Relaxed structures: La3FeAl2O9

A uniaxial stress strained La3FeAl2O9 along [010]. Positive strain is tensile. Indices refer to the conventional cell of the ordered crystal (Cmmm). On the cubic axes of the simpler crystal in which Al and Fe aren't told apart, [010] is of the type <110>. The atoms and the rest of the lattice relaxed, so that the only stress is the imposed one.

La3FeAl2O9 (Cmmm), spin-polarized, relaxed in r2SCAN (VASP):
{"group": "Cmmm", "cell": {"a": 5.409, "b": 16.243, "c": 3.837}, "sites": [["Al", "4i", 0, 0.3309, 0], ["Fe", "2a", 0, 0, 0], ["La", "2c", 0, 0.5, 0.5], ["La", "4j", 0, 0.1678, 0.5], ["O", "2d", 0, 0, 0.5], ["O", "4e", 0.25, 0.25, 0], ["O", "4j", 0, 0.3301, 0.5], ["O", "8p", 0.2413, 0.4133, 0]]}

La3FeAl2O9 (Cmmm), -1.6% uniaxial strain along [010], spin-polarized, relaxed in r2SCAN (VASP):
{"group": "Cmmm", "cell": {"a": 5.424, "b": 15.983, "c": 3.856}, "sites": [["Al", "4i", 0, 0.3309, 0], ["Fe", "2a", 0, 0, 0], ["La", "2c", 0, 0.5, 0.5], ["La", "4j", 0, 0.1676, 0.5], ["O", "2d", 0, 0, 0.5], ["O", "4e", 0.25, 0.25, 0], ["O", "4j", 0, 0.3303, 0.5], ["O", "8p", 0.2409, 0.4135, 0]]}

La3FeAl2O9 (Cmmm), -1.6% uniaxial strain along [010], spin-polarized, relaxed in PBEsol (Quantum ESPRESSO) (doubtful):
{"group": "Cmmm", "cell": {"a": 5.369, "b": 15.798, "c": 3.773}, "sites": [["Al", "4i", 0, 0.3317, 0], ["Fe", "2a", 0, 0, 0], ["La", "2c", 0, 0.5, 0.5], ["La", "4j", 0, 0.1645, 0.5], ["O", "2d", 0, 0, 0.5], ["O", "4e", 0.25, 0.25, 0], ["O", "4j", 0, 0.333, 0.5], ["O", "8p", 0.248, 0.4162, 0]]}

La3FeAl2O9 (Cmmm), -0.8% uniaxial strain along [010], spin-polarized, relaxed in r2SCAN (VASP):
{"group": "Cmmm", "cell": {"a": 5.417, "b": 16.113, "c": 3.846}, "sites": [["Al", "4i", 0, 0.3309, 0], ["Fe", "2a", 0, 0, 0], ["La", "2c", 0, 0.5, 0.5], ["La", "4j", 0, 0.1677, 0.5], ["O", "2d", 0, 0, 0.5], ["O", "4e", 0.25, 0.25, 0], ["O", "4j", 0, 0.3302, 0.5], ["O", "8p", 0.2411, 0.4134, 0]]}

La3FeAl2O9 (Cmmm), -0.8% uniaxial strain along [010], spin-polarized, relaxed in PBEsol (Quantum ESPRESSO) (doubtful):
{"group": "Cmmm", "cell": {"a": 5.36, "b": 15.926, "c": 3.764}, "sites": [["Al", "4i", 0, 0.3316, 0], ["Fe", "2a", 0, 0, 0], ["La", "2c", 0, 0.5, 0.5], ["La", "4j", 0, 0.1645, 0.5], ["O", "2d", 0, 0, 0.5], ["O", "4e", 0.25, 0.25, 0], ["O", "4j", 0, 0.3331, 0.5], ["O", "8p", 0.2484, 0.4161, 0]]}

La3FeAl2O9 (Cmmm), +0.8% uniaxial strain along [010], spin-polarized, relaxed in r2SCAN (VASP):
{"group": "Cmmm", "cell": {"a": 5.402, "b": 16.373, "c": 3.828}, "sites": [["Al", "4i", 0, 0.3309, 0], ["Fe", "2a", 0, 0, 0], ["La", "2c", 0, 0.5, 0.5], ["La", "4j", 0, 0.168, 0.5], ["O", "2d", 0, 0, 0.5], ["O", "4e", 0.25, 0.25, 0], ["O", "4j", 0, 0.3299, 0.5], ["O", "8p", 0.2414, 0.4132, 0]]}

La3FeAl2O9 (Cmmm), +0.8% uniaxial strain along [010], spin-polarized, relaxed in PBEsol (Quantum ESPRESSO) (doubtful):
{"group": "Cmmm", "cell": {"a": 5.343, "b": 16.183, "c": 3.746}, "sites": [["Al", "4i", 0, 0.3315, 0], ["Fe", "2a", 0, 0, 0], ["La", "2c", 0, 0.5, 0.5], ["La", "4j", 0, 0.1644, 0.5], ["O", "2d", 0, 0, 0.5], ["O", "4e", 0.25, 0.25, 0], ["O", "4j", 0, 0.3334, 0.5], ["O", "8p", 0.249, 0.416, 0]]}

La3FeAl2O9 (Cmmm), +1.6% uniaxial strain along [010], spin-polarized, relaxed in r2SCAN (VASP):
{"group": "Cmmm", "cell": {"a": 5.396, "b": 16.503, "c": 3.818}, "sites": [["Al", "4i", 0, 0.3309, 0], ["Fe", "2a", 0, 0, 0], ["La", "2c", 0, 0.5, 0.5], ["La", "4j", 0, 0.1682, 0.5], ["O", "2d", 0, 0, 0.5], ["O", "4e", 0.25, 0.25, 0], ["O", "4j", 0, 0.3298, 0.5], ["O", "8p", 0.2416, 0.4131, 0]]}

La3FeAl2O9 (Cmmm), +1.6% uniaxial strain along [010], spin-polarized, relaxed in PBEsol (Quantum ESPRESSO) (doubtful):
{"group": "Cmmm", "cell": {"a": 5.335, "b": 16.312, "c": 3.737}, "sites": [["Al", "4i", 0, 0.3314, 0], ["Fe", "2a", 0, 0, 0], ["La", "2c", 0, 0.5, 0.5], ["La", "4j", 0, 0.1644, 0.5], ["O", "2d", 0, 0, 0.5], ["O", "4e", 0.25, 0.25, 0], ["O", "4j", 0, 0.3335, 0.5], ["O", "8p", 0.2493, 0.4159, 0]]}

La3FeAl2O9 (Cmmm), +1.6% uniaxial strain along [010], other dimensions held, spin-polarized, relaxed in r2SCAN (VASP):
{"group": "Cmmm", "cell": {"a": 5.409, "b": 16.503, "c": 3.837}, "sites": [["Al", "4i", 0, 0.3309, 0], ["Fe", "2a", 0, 0, 0], ["La", "2c", 0, 0.5, 0.5], ["La", "4j", 0, 0.1682, 0.5], ["O", "2d", 0, 0, 0.5], ["O", "4e", 0.25, 0.25, 0], ["O", "4j", 0, 0.3298, 0.5], ["O", "8p", 0.2415, 0.4131, 0]]}

La3FeAl2O9 (Cmmm), +1.6% uniaxial strain along [010], other dimensions held, spin-polarized, relaxed in PBEsol (Quantum ESPRESSO) (doubtful):
{"group": "Cmmm", "cell": {"a": 5.351, "b": 16.312, "c": 3.755}, "sites": [["Al", "4i", 0, 0.3314, 0], ["Fe", "2a", 0, 0, 0], ["La", "2c", 0, 0.5, 0.5], ["La", "4j", 0, 0.1643, 0.5], ["O", "2d", 0, 0, 0.5], ["O", "4e", 0.25, 0.25, 0], ["O", "4j", 0, 0.3335, 0.5], ["O", "8p", 0.2493, 0.4159, 0]]}
